Relaxed structures: HfSn2GeO8

One point defect at a time was put into HfSn2GeO8: O vacancy (site 6 of 8); O vacancy (site 7 of 8); Hf interstitial. The perfect cell has 36 atoms. Its lattice was held, and the atoms relaxed.

HfSn2GeO8 (Cm), relaxed in HSE06:
{"group": "Cm", "cell": {"a": 14.677, "b": 3.122, "c": 10.376, "beta": 133.73}, "sites": [["Ge", "2a", 0.1699, 0, 0.5212], ["Hf", "2a", 0.3593, 0, 0.1887], ["O", "2a", 0.0522, 0.5, 0.3923], ["O", "2a", 0.1563, 0, 0.6846], ["O", "2a", 0.1585, 0, 0.9412], ["O", "2a", 0.2036, 0, 0.3761], ["O", "2a", 0.2824, 0.5, 0.6346], ["O", "2a", 0.3351, 0.5, 0.2968], ["O", "2a", 0.3455, 0.5, 0.0487], ["O", "2a", 0.4564, 0, 0.6183], ["Sn", "2a", 0.1497, 0.5, 0.8091], ["Sn", "2a", 0.3312, 0.5, 0.4883]]}

HfSn2GeO8 (Cm), relaxed in PBEsol:
{"group": "Cm", "cell": {"a": 14.76, "b": 3.127, "c": 10.399, "beta": 133.84}, "sites": [["Ge", "2a", 0.1697, 0, 0.5202], ["Hf", "2a", 0.3599, 0, 0.1894], ["O", "2a", 0.0515, 0.5, 0.3907], ["O", "2a", 0.1558, 0, 0.6842], ["O", "2a", 0.159, 0, 0.9437], ["O", "2a", 0.2017, 0, 0.3719], ["O", "2a", 0.2833, 0.5, 0.6366], ["O", "2a", 0.3352, 0.5, 0.296], ["O", "2a", 0.3468, 0.5, 0.0503], ["O", "2a", 0.4564, 0, 0.6193], ["Sn", "2a", 0.15, 0.5, 0.81], ["Sn", "2a", 0.3309, 0.5, 0.4877]]}

HfSn2GeO8 (Cm), relaxed in r2SCAN:
{"group": "Cm", "cell": {"a": 14.699, "b": 3.125, "c": 10.371, "beta": 133.71}, "sites": [["Ge", "2a", 0.1698, 0, 0.521], ["Hf", "2a", 0.3598, 0, 0.1888], ["O", "2a", 0.0519, 0.5, 0.3917], ["O", "2a", 0.1555, 0, 0.6838], ["O", "2a", 0.1587, 0, 0.9427], ["O", "2a", 0.2027, 0, 0.3744], ["O", "2a", 0.2829, 0.5, 0.6359], ["O", "2a", 0.3355, 0.5, 0.2967], ["O", "2a", 0.346, 0.5, 0.0483], ["O", "2a", 0.4565, 0, 0.6189], ["Sn", "2a", 0.1496, 0.5, 0.8095], ["Sn", "2a", 0.3311, 0.5, 0.4881]]}

A neutral O vacancy (site 6 of 8) in HfSn2GeO8 (Cm), 36-atom cell, relaxed in HSE06:
35
Lattice="7.338 4.6824 0.0824 -7.338 4.6824 -0.0824 0.082 -4.6824 7.4999" pbc="T T T"
O -2.812 3.122 0.405
O -2.707 6.142 0.374
O 4.631 4.784 0.456
Sn 3.548 3.122 1.26
Sn -3.604 1.565 1.423
Sn -3.604 4.678 1.423
O -4.583 3.122 2.353
O 2.798 1.524 2.491
O 2.798 4.719 2.491
O 0.565 3.122 2.748
O 0.59 0.001 2.77
O -2.129 1.594 2.845
O 5.171 3.122 2.78
O -2.129 4.649 2.845
O 0.59 6.242 2.77
Ge 1.371 1.547 3.629
Ge -5.928 3.122 3.629
Ge 1.371 4.696 3.629
Sn -1.257 -0.029 3.706
Sn 6.081 1.59 3.789
Sn -1.199 3.122 3.835
O -0.236 -1.561 4.641
O -5.166 1.633 4.611
O 2.106 3.122 4.626
O 2.172 -0.072 4.694
O -0.199 1.527 4.664
O -0.199 4.716 4.664
O -2.709 -0.036 5.185
O 4.629 1.597 5.267
O -2.637 3.122 5.316
Hf -3.666 1.49 6.04
Hf 3.672 0.071 6.122
Hf 3.443 3.122 6.153
O -4.664 0.037 7.065
O 2.674 1.524 7.147

A neutral O vacancy (site 6 of 8) in HfSn2GeO8 (Cm), 36-atom cell, relaxed in PBEsol:
35
Lattice="7.3797 4.691 0.0876 -7.3797 4.691 -0.0876 0.0878 -4.691 7.5019" pbc="T T T"
O -2.722 6.157 0.349
O -2.823 3.127 0.388
O 4.658 4.789 0.437
Sn 3.544 3.127 1.252
Sn -3.626 1.565 1.416
Sn -3.626 4.69 1.416
O -4.6 3.127 2.358
O 2.835 1.527 2.522
O 2.835 4.727 2.522
O 0.58 3.127 2.74
O 0.605 -0.002 2.755
O -2.132 1.601 2.833
O 5.21 3.127 2.756
O -2.132 4.654 2.833
O 0.605 6.257 2.755
Ge 1.383 1.545 3.65
Ge -5.964 3.127 3.634
Ge 1.383 4.709 3.65
Sn -1.261 -0.033 3.692
Sn 6.119 1.596 3.78
Sn -1.196 3.127 3.837
O -5.197 1.636 4.631
O -0.243 -1.564 4.668
O 2.183 -0.073 4.719
O -0.207 1.522 4.694
O 2.107 3.127 4.656
O -0.207 4.733 4.694
O -2.731 -0.049 5.177
O 4.648 1.613 5.264
O -2.656 3.127 5.327
Hf -3.67 1.479 6.02
Hf 3.71 0.084 6.107
Hf 3.458 3.127 6.162
O -4.693 0.043 7.049
O 2.687 1.52 7.136

A neutral O vacancy (site 6 of 8) in HfSn2GeO8 (Cm), 36-atom cell, relaxed in r2SCAN:
35
Lattice="7.3491 4.6881 0.0906 -7.3491 4.6881 -0.0906 0.0906 -4.6881 7.4985" pbc="T T T"
O -2.808 3.125 0.392
O -2.709 6.155 0.36
O 4.64 4.784 0.451
Sn 3.538 3.125 1.261
Sn -3.606 1.566 1.416
Sn -3.606 4.685 1.416
O -4.579 3.125 2.357
O 2.82 1.525 2.515
O 2.82 4.726 2.515
O 0.577 3.125 2.741
O 0.6 0.001 2.759
O -2.123 1.599 2.833
O 5.182 3.125 2.772
O -2.123 4.652 2.833
O 0.6 6.25 2.759
Ge 1.379 1.546 3.637
Ge -5.934 3.125 3.624
Ge 1.379 4.704 3.637
Sn -1.256 -0.031 3.696
Sn 6.093 1.593 3.786
Sn -1.194 3.125 3.832
O -0.235 -1.563 4.648
O -5.173 1.637 4.614
O 2.108 3.125 4.641
O 2.176 -0.075 4.704
O -0.198 1.525 4.674
O -0.198 4.725 4.674
O -2.714 -0.039 5.175
O 4.635 1.602 5.266
O -2.642 3.125 5.312
Hf -3.664 1.488 6.028
Hf 3.685 0.075 6.119
Hf 3.447 3.125 6.159
O -4.671 0.038 7.061
O 2.678 1.525 7.152

A neutral O vacancy (site 7 of 8) in HfSn2GeO8 (Cm), 36-atom cell, relaxed in HSE06:
35
Lattice="7.338 4.6824 0.0824 -7.338 4.6824 -0.0824 0.082 -4.6824 7.4999" pbc="T T T"
O -2.767 3.147 0.384
O -2.767 6.223 0.384
O 4.629 4.685 0.474
Sn -3.497 1.579 1.391
Sn -3.665 4.685 1.383
Sn 3.841 3.109 1.474
O -4.62 3.086 2.308
O 2.718 1.602 2.39
O 2.872 4.685 2.389
O 0.513 0.003 2.741
O 0.552 3.209 2.761
O -2.245 4.685 2.779
O 0.552 6.162 2.761
O -2.093 1.621 2.876
O 5.245 3.068 2.958
Ge -5.995 3.119 3.511
Ge 1.483 4.685 3.51
Ge 1.343 1.569 3.593
Sn -1.258 0.003 3.841
Sn -1.238 3.248 3.904
Sn 6.1 1.44 3.987
O -5.231 1.491 4.525
O 2.13 0.003 4.574
O 2.107 3.197 4.607
O -0.175 -1.587 4.667
O -0.175 1.593 4.667
O -2.708 0.003 5.259
O -2.764 3.124 5.275
O 4.574 1.564 5.358
Hf 3.441 0.003 6.15
Hf -3.854 1.566 6.063
Hf 3.484 3.122 6.145
O -4.696 0.003 7.105
O 2.678 -1.561 7.215
O 2.678 1.567 7.215

A neutral O vacancy (site 7 of 8) in HfSn2GeO8 (Cm), 36-atom cell, relaxed in PBEsol:
35
Lattice="7.3797 4.691 0.0876 -7.3797 4.691 -0.0876 0.0878 -4.691 7.5019" pbc="T T T"
O -2.772 3.151 0.365
O -2.772 6.237 0.365
O 4.659 4.694 0.465
Sn -3.525 1.58 1.385
Sn -3.678 4.694 1.373
Sn 3.855 3.117 1.473
O -4.634 3.095 2.312
O 2.745 1.602 2.399
O 2.884 4.694 2.408
O 0.522 0.003 2.733
O 0.556 3.201 2.742
O 0.556 6.187 2.742
O -2.235 4.694 2.773
O -2.098 1.62 2.866
O 5.281 3.077 2.954
Ge -6.025 3.126 3.522
Ge 1.473 4.694 3.528
Ge 1.354 1.571 3.609
Sn -1.26 0.003 3.846
Sn -1.244 3.238 3.893
Sn 6.136 1.459 3.981
O -5.263 1.509 4.539
O 2.148 0.003 4.593
O 2.116 3.188 4.627
O -0.177 -1.587 4.704
O -0.177 1.592 4.704
O -2.731 0.003 5.261
O -2.773 3.133 5.281
O 4.607 1.564 5.368
Hf -3.872 1.571 6.056
Hf 3.507 3.126 6.144
Hf 3.467 0.003 6.15
O -4.721 0.003 7.087
O 2.691 -1.564 7.207
O 2.691 1.57 7.207

A neutral O vacancy (site 7 of 8) in HfSn2GeO8 (Cm), 36-atom cell, relaxed in r2SCAN:
35
Lattice="7.3491 4.6881 0.0906 -7.3491 4.6881 -0.0906 0.0906 -4.6881 7.4985" pbc="T T T"
O -2.763 3.148 0.372
O -2.763 6.234 0.372
O 4.637 4.691 0.475
Sn -3.509 1.579 1.389
Sn -3.655 4.691 1.376
Sn 3.84 3.115 1.48
O -4.612 3.096 2.311
O 2.737 1.598 2.402
O 2.867 4.691 2.406
O 0.523 0.003 2.735
O 0.554 3.195 2.742
O 0.554 6.187 2.742
O -2.223 4.691 2.775
O -2.093 1.62 2.868
O 5.257 3.074 2.958
Ge -5.996 3.125 3.51
Ge 1.462 4.691 3.52
Ge 1.353 1.569 3.6
Sn -1.255 0.003 3.839
Sn -1.232 3.24 3.896
Sn 6.117 1.454 3.987
O -5.236 1.509 4.522
O 2.141 0.003 4.584
O 2.113 3.185 4.613
O -0.171 -1.584 4.683
O -0.171 1.59 4.683
O -2.715 0.003 5.252
O -2.76 3.13 5.269
O 4.589 1.564 5.359
Hf -3.858 1.569 6.054
Hf 3.491 3.125 6.145
Hf 3.451 0.003 6.153
O -4.699 0.003 7.097
O 2.682 -1.563 7.217
O 2.682 1.569 7.217

A neutral Hf interstitial in HfSn2GeO8 (Cm), 36-atom cell, relaxed in HSE06:
37
Lattice="7.338 4.6824 0.0824 -7.338 4.6824 -0.0824 0.082 -4.6824 7.4999" pbc="T T T"
O -2.79 3.102 0.395
O 4.564 4.648 0.413
O -2.816 6.257 0.357
Sn -0.311 7.871 0.95
Sn -3.651 1.55 1.399
Hf 3.515 3.136 1.438
Sn -3.615 4.684 1.381
O -4.699 3.165 2.225
O 2.636 1.496 2.365
O 2.727 4.718 2.352
O 0.357 -0.041 2.645
O 0.326 6.629 2.585
O 5.251 3.135 2.721
O -2.195 1.574 2.82
O -2.159 4.697 2.797
O 0.528 3.033 2.884
Ge 1.284 1.481 3.646
Ge -6.038 3.202 3.573
Sn -1.317 3.117 3.845
Sn -1.402 -0.004 3.865
Sn 6.062 1.555 3.954
Ge 1.486 4.428 4.009
O 2.025 0.016 4.533
O -5.214 2.099 4.643
O -0.342 -1.507 4.722
O -0.325 1.481 4.695
O 2.118 2.63 4.779
O -0.435 4.67 4.781
O -2.905 -0.024 5.165
O 4.574 1.568 5.316
O -2.741 3.103 5.293
Hf -3.975 1.569 6.021
Hf 3.454 -0.013 6.097
Hf 3.461 3.088 6.187
O -4.754 -0.015 7.113
O 2.586 -1.524 7.185
O 2.631 1.511 7.233

A neutral Hf interstitial in HfSn2GeO8 (Cm), 36-atom cell, relaxed in PBEsol:
37
Lattice="7.3797 4.691 0.0876 -7.3797 4.691 -0.0876 0.0878 -4.691 7.5019" pbc="T T T"
O -2.813 6.281 0.343
O -2.797 3.117 0.368
O 4.618 4.639 0.397
Sn -0.375 7.883 0.951
Sn -3.643 1.554 1.385
Hf 3.538 3.141 1.436
Sn -3.631 4.695 1.38
O -4.705 3.162 2.239
O 2.673 1.517 2.383
O 2.776 4.726 2.36
O 0.373 -0.048 2.649
O 0.343 6.613 2.59
O 5.297 3.138 2.699
O -2.182 1.568 2.806
O 0.515 3.014 2.84
O -2.152 4.706 2.786
Ge -6.067 3.196 3.577
Ge 1.288 1.491 3.658
Sn -1.314 3.119 3.846
Sn -1.403 -0.009 3.877
Sn 6.1 1.554 3.97
Ge 1.464 4.486 3.951
O 2.049 0.013 4.562
O -0.326 1.481 4.738
O -5.261 2.049 4.655
O -0.341 -1.516 4.759
O 2.098 2.684 4.794
O -0.451 4.673 4.831
O -2.953 -0.024 5.147
O 4.576 1.588 5.31
O -2.768 3.105 5.287
Hf -3.979 1.581 6.031
Hf 3.494 -0.008 6.101
Hf 3.457 3.101 6.186
O -4.783 0 7.105
O 2.61 -1.519 7.19
O 2.656 1.506 7.231

A neutral Hf interstitial in HfSn2GeO8 (Cm), 36-atom cell, relaxed in r2SCAN:
37
Lattice="7.3491 4.6881 0.0906 -7.3491 4.6881 -0.0906 0.0906 -4.6881 7.4985" pbc="T T T"
O -2.813 6.276 0.345
O -2.788 3.104 0.378
O 4.568 4.65 0.414
Sn -0.335 7.869 0.937
Sn -3.655 1.552 1.396
Hf 3.51 3.142 1.441
Sn -3.608 4.693 1.372
O -4.694 3.172 2.225
O 2.652 1.501 2.377
O 2.736 4.722 2.377
O 0.362 -0.039 2.634
O 0.337 6.63 2.575
O 5.265 3.137 2.71
O -2.189 1.578 2.811
O -2.147 4.703 2.788
O 0.543 3.044 2.882
Ge 1.289 1.48 3.646
Ge -6.041 3.204 3.557
Sn -1.311 3.121 3.845
Sn -1.4 -0.005 3.859
Sn 6.079 1.557 3.959
Ge 1.5 4.426 4.033
O 2.031 0.013 4.538
O -5.218 2.1 4.631
O -0.335 -1.509 4.727
O -0.32 1.481 4.704
O 2.117 2.625 4.792
O -0.419 4.677 4.79
O -2.908 -0.024 5.16
O 4.579 1.571 5.316
O -2.744 3.111 5.291
Hf -3.98 1.572 6.011
Hf 3.457 -0.01 6.098
Hf 3.465 3.095 6.19
O -4.755 -0.009 7.114
O 2.585 -1.525 7.189
O 2.635 1.512 7.24
